HfTiBr6Cl2 (P2)

This crystal was derived from HfTiCl8 (P2; itself made from HfCl4 by substitution) by replacing 75% of the Cl by Br in an ordered pattern.

How was it computed?
PBE+D3(BJ): plane-wave DFT (GPAW), gave the structure
HSE06: hybrid DFT (VASP), at the PBE+D3(BJ) geometry
PET-MAD-S 1.6+D3(BJ): machine-learned potential, relaxed for itself

Computing times, on virtual CPUs of a shared server
Method | k-points | One run
PBE+D3(BJ) (GPAW) | 4×3×4 | 3.2 min on 2 CPUs
HSE06 (VASP) | 2×2×2 | not given
PET-MAD-S 1.6+D3(BJ) | n/a | under 1 s on 1 CPU
One run is the wall time to compute the 10-atom cell from scratch, at fixed geometry with those k-points, plus any analysis of its bands, orbitals and charges, which differs between methods.

The formation energy's elemental references include the Br2 molecule.

What does the calculation predict?
Property | Method and value
Band gap (eV) | PBE+D3(BJ) gives 1.79, HSE06 gives 2.93
Formation energy (eV/atom) | PBE+D3(BJ) gives −1.597, PET-MAD-S 1.6+D3(BJ) gives −1.767
Volume per atom (Å³) | PBE+D3(BJ) gives 29.77, PET-MAD-S 1.6+D3(BJ) gives 29.93
Bulk modulus (GPa) | PET-MAD-S 1.6+D3(BJ) gives 13

In PBE+D3(BJ) the gap is nearly direct; the valence edge is mainly Br p; the conduction edge is mainly Ti d.

What is known of its stability?
At 0 K, PET-MAD-S 1.6+D3(BJ) finds no imaginary vibration in a supercell of 80 atoms. Its PBE+D3(BJ) energy of mixing from HfTiCl8 and HfTiBr8 in the P2 structure is +4 meV/atom.

Where are the atoms?
data_HfTiBr6Cl2
_symmetry_space_group_name_H-M 'P2'
_symmetry_Int_Tables_number 3
_cell_length_a 6.239
_cell_length_b 7.707
_cell_length_c 6.41
_cell_angle_alpha 90
_cell_angle_beta 105.02
_cell_angle_gamma 90
loop_
_atom_site_label
_atom_site_fract_x
_atom_site_fract_y
_atom_site_fract_z
Br1 0.2729 0.604 0.2566
Br2 0.2233 0.8637 0.7593
Br3 0.2872 0.1446 0.2499
Cl1 0.2365 0.3918 0.7071
Ti1 0.5 0.3401 0.5
Hf1 0 0.6517 0.5